MgZnAl (I4mm)

The starting structure is a calculated one from the Alexandria database (agm003158771).

How was it computed?
Our DFT code relaxed the cell in r2SCAN, with our DFT code's soft PAW datasets, plane waves to 500 eV, Gaussian smearing of 0.1 eV. A copy was also relaxed with the hybrid HSE06 (our DFT code).

Computing times, on virtual CPUs of a shared AMD EPYC server
Method | k-points | One run
r2SCAN (our DFT code) | 13×13×13 | 41 s on 1 CPU
MS-B86bl (VASP) | 13×13×13 | not given
SCAN (VASP) | 13×13×13 | not given
HSE06 (our DFT code) | 11×11×11 | 37 s on 4 CPUs
HSE12s (our DFT code) | 11×11×11 | 53 s on 4 CPUs
One run is the wall time to compute the 3-atom cell from scratch, at fixed geometry with those k-points, plus any analysis of its bands, orbitals and charges, which differs between methods.

The plasma energy is the unscreened one, from the bands' slopes on the Fermi surface, which was sampled on a fine grid of its own, and not on the k-mesh. It is not the plasmon's energy, which is shifted by transitions between bands. Among metals that have been measured, Drude fits to optical data mostly come within 10% of such values for simple and noble metals. They are up to about 40% lower for transition metals and their compounds, and lower still for strongly correlated ones. The mean over directions is a root mean square. The resistivity is only the part that phonons cause in a perfect, ordered crystal, by the Boltzmann equation with harmonic phonons and no thermal expansion. In tests, half of 74 compounds measured 1.1 to 2 times r2SCAN's value, or 1.2 to 2.1 times PBEsol's, in part from their defects. A quarter measured more, carbides often several times as much, and a few about a third less than was computed. The mean over directions is the inverse of the mean conductivity, and is near a polycrystal's value. HSE06 tends to make a metal's bands too wide and its moments too large, so a GGA is often nearer to measurement.

Where are the atoms?
data_MgZnAl
_symmetry_space_group_name_H-M 'I4mm'
_symmetry_Int_Tables_number 107
_cell_length_a 2.906
_cell_length_b 2.906
_cell_length_c 12.137
_cell_angle_alpha 90
_cell_angle_beta 90
_cell_angle_gamma 90
loop_
_atom_site_label
_atom_site_fract_x
_atom_site_fract_y
_atom_site_fract_z
Mg1 0 0 0.0004
Al1 0 0 0.3181
Zn1 0 0 0.668

What does the calculation predict?
Property | r2SCAN | HSE06
Formation energy (eV/atom) | −0.005 | 0.013
Volume per atom (Å³) | 17.09 | 17.65
Resistivity from phonons at 300 K (mean over directions), in μΩ cm | 5.45 | n/a
Drude plasma energy (mean over directions), in eV | 9.05 | n/a

It has no band gap in r2SCAN. It has none in HSE06 or HSE12s either.

What is known of its stability?
At 0 K, r2SCAN finds no imaginary vibration in a supercell of 375 atoms.